Relaxed structures: KIrSe2

Films of KIrSe2 with (11-20) faces were cut to different thicknesses. Each has the bulk's composition, and bare surfaces. Indices refer to the conventional cell of the ordered crystal (R-3m). The in-plane lattice was held at the bulk's, and all atoms relaxed.

The (11-20) surface of KIrSe2 (R-3m), 5.8 Å film, relaxed in r2SCAN:
12
Lattice="7.3824 0.0431 0 -2.0715 6.3843 0 0 0 16.8698" pbc="T T F"
K -1.036 3.192 5.909
Se 1.968 1.686 6.512
Se 3.343 4.742 6.512
Ir 3.691 0.022 6.85
K 0 0 8.435
Se 4.54 1.633 8.435
Ir 2.655 3.214 8.435
Se 0.771 4.794 8.435
Ir 3.691 0.022 10.02
Se 1.968 1.686 10.358
Se 3.343 4.742 10.358
K -1.036 3.192 10.961

The (11-20) surface of KIrSe2 (R-3m), 5.8 Å film, relaxed in PBEsol:
12
Lattice="7.2415 -0.0006 0 -2.0697 6.3789 0 0 0 16.8698" pbc="T T F"
K -1.035 3.189 5.913
Se 1.941 1.687 6.512
Se 3.231 4.692 6.512
Ir 3.621 0 6.863
K 0 0 8.435
Se 4.46 1.615 8.435
Ir 2.586 3.189 8.435
Se 0.711 4.763 8.435
Ir 3.621 0 10.006
Se 1.941 1.687 10.358
Se 3.231 4.692 10.358
K -1.035 3.189 10.957

The (11-20) surface of KIrSe2 (R-3m), 7.7 Å film, relaxed in r2SCAN:
16
Lattice="7.3824 0.0431 0 -2.0715 6.3843 0 0 0 18.8046" pbc="T T F"
K -1.036 3.192 5.981
Se 1.957 1.701 6.495
Se 3.353 4.727 6.495
Ir 3.691 0.022 6.779
K 0 0 8.317
Ir 2.655 3.214 8.438
Se 4.466 1.526 8.456
Se 0.845 4.901 8.456
Se 1.88 1.709 10.349
Se 3.431 4.718 10.349
Ir 3.691 0.022 10.366
K -1.036 3.192 10.487
Ir 2.655 3.214 12.025
Se 4.389 1.535 12.31
Se 0.922 4.893 12.31
K 0 0 12.824

The (11-20) surface of KIrSe2 (R-3m), 7.7 Å film, relaxed in PBEsol:
16
Lattice="7.2415 -0.0006 0 -2.0697 6.3789 0 0 0 18.8046" pbc="T T F"
K -1.035 3.189 6.014
Se 1.955 1.708 6.471
Se 3.217 4.67 6.471
Ir 3.621 0 6.786
K 0 0 8.265
Ir 2.586 3.189 8.441
Se 4.371 1.497 8.471
Se 0.8 4.882 8.471
Se 1.835 1.692 10.333
Se 3.337 4.686 10.333
Ir 3.621 0 10.364
K -1.035 3.189 10.54
Ir 2.586 3.189 12.018
Se 4.252 1.481 12.333
Se 0.92 4.898 12.333
K 0 0 12.79

The (11-20) surface of KIrSe2 (R-3m), 9.7 Å film, relaxed in r2SCAN:
20
Lattice="7.3824 0.0431 0 -2.0715 6.3843 0 0 0 20.7395" pbc="T T F"
K -1.036 3.192 5.935
Se 1.964 1.709 6.475
Se 3.347 4.718 6.475
Ir 3.691 0.022 6.77
K 0 0 8.293
Ir 2.655 3.214 8.441
Se 4.439 1.513 8.46
Se 0.872 4.914 8.46
Ir 3.691 0.022 10.37
Se 1.838 1.759 10.37
K -1.036 3.192 10.37
Se 3.473 4.669 10.37
Se 4.439 1.513 12.279
Ir 2.655 3.214 12.298
Se 0.872 4.914 12.279
K 0 0 12.446
Ir 3.691 0.022 13.97
Se 1.964 1.709 14.265
Se 3.347 4.718 14.265
K -1.036 3.192 14.804

The (11-20) surface of KIrSe2 (R-3m), 9.7 Å film, relaxed in PBEsol:
20
Lattice="7.2415 -0.0006 0 -2.0697 6.3789 0 0 0 20.7395" pbc="T T F"
K -1.035 3.189 5.964
Se 1.963 1.72 6.457
Se 3.209 4.658 6.457
Ir 3.621 0 6.77
K 0 0 8.268
Ir 2.586 3.189 8.445
Se 4.342 1.483 8.469
Se 0.83 4.896 8.469
Ir 3.621 0 10.37
Se 1.802 1.745 10.37
K -1.035 3.189 10.37
Se 3.369 4.633 10.37
Se 4.342 1.483 12.27
Ir 2.586 3.189 12.294
Se 0.83 4.896 12.27
K 0 0 12.471
Ir 3.621 0 13.97
Se 1.963 1.72 14.283
Se 3.209 4.658 14.283
K -1.035 3.189 14.775

The (11-20) surface of KIrSe2 (R-3m), 11.6 Å film, relaxed in r2SCAN:
24
Lattice="7.3824 0.0431 0 -2.0715 6.3843 0 0 0 22.6744" pbc="T T F"
K -1.036 3.192 5.949
Se 1.963 1.711 6.481
Se 3.348 4.716 6.481
Ir 3.691 0.022 6.768
K 0 0 8.288
Ir 2.655 3.214 8.44
Se 4.447 1.51 8.46
Se 0.864 4.917 8.46
K -1.036 3.192 10.343
Ir 3.691 0.022 10.38
Se 1.856 1.765 10.377
Se 3.454 4.662 10.377
K 0 0 12.331
Se 4.49 1.47 12.297
Ir 2.655 3.214 12.295
Se 0.821 4.957 12.297
Ir 3.691 0.022 14.235
Se 1.9 1.725 14.214
Se 3.411 4.703 14.214
K -1.036 3.192 14.386
Ir 2.655 3.214 15.907
Se 4.384 1.524 16.193
Se 0.927 4.903 16.193
K 0 0 16.725

The (11-20) surface of KIrSe2 (R-3m), 11.6 Å film, relaxed in PBEsol:
24
Lattice="7.2415 -0.0006 0 -2.0697 6.3789 0 0 0 22.6744" pbc="T T F"
K -1.035 3.189 5.987
Se 1.963 1.721 6.461
Se 3.209 4.657 6.461
Ir 3.621 0 6.77
K 0 0 8.254
Ir 2.586 3.189 8.443
Se 4.349 1.479 8.474
Se 0.823 4.9 8.474
Ir 3.621 0 10.382
Se 1.822 1.752 10.372
K -1.035 3.189 10.367
Se 3.35 4.626 10.372
K 0 0 12.307
Se 4.385 1.437 12.302
Ir 2.586 3.189 12.292
Se 0.787 4.942 12.302
Ir 3.621 0 14.231
Se 1.858 1.71 14.2
Se 3.314 4.668 14.2
K -1.035 3.189 14.42
Ir 2.586 3.189 15.904
Se 4.244 1.468 16.213
Se 0.928 4.911 16.213
K 0 0 16.687
